Computed properties of ScSe3 (Cmcm)

The starting structure is a calculated one from the Alexandria database (agm002314843).

r2SCAN+D3(BJ): meta-GGA DFT (VASP), gave the structure
rev-vdW-DF2: plane-wave DFT (VASP), relaxed for itself

Computing times, on virtual CPUs of a shared Intel Xeon server
Method | k-points | One run
r2SCAN+D3(BJ) (VASP) | 9×9×9 | not given
r2SCAN+D3(BJ) (GPAW) | 9×9×9 | 12 min on 8 CPUs
rev-vdW-DF2 (VASP) | 9×9×9 | not given
LAK (VASP) | 9×9×9 | not given
One run is the wall time to compute the 8-atom cell from scratch, at fixed geometry with those k-points, plus any analysis of its bands, orbitals and charges, which differs between methods.

The density of states is a broadened average over interpolated bands, and can be 20% or more from the value at the Fermi level itself.

{"space_group": "Cmcm (No. 63)", "abc_angstrom": [3.785, 23.392, 3.786], "angles": [90, 90, 90], "sites": [["Sc", "4c", 0, 0.1722, 0.75], ["Se", "4c", 0, 0.7069, 0.25], ["Se", "4c", 0, 0.4247, 0.25], ["Se", "4c", 0, 0.0753, 0.25]]}

Property | r2SCAN+D3(BJ) | rev-vdW-DF2
Formation energy (eV/atom) | −1.167 | −1.060
Volume per atom (Å³) | 20.95 | 21.16
Density of states at E_F (states/eV per atom) | 0.16 | 0.21

It has no band gap in r2SCAN+D3(BJ), and the states at the Fermi level are mainly Se p.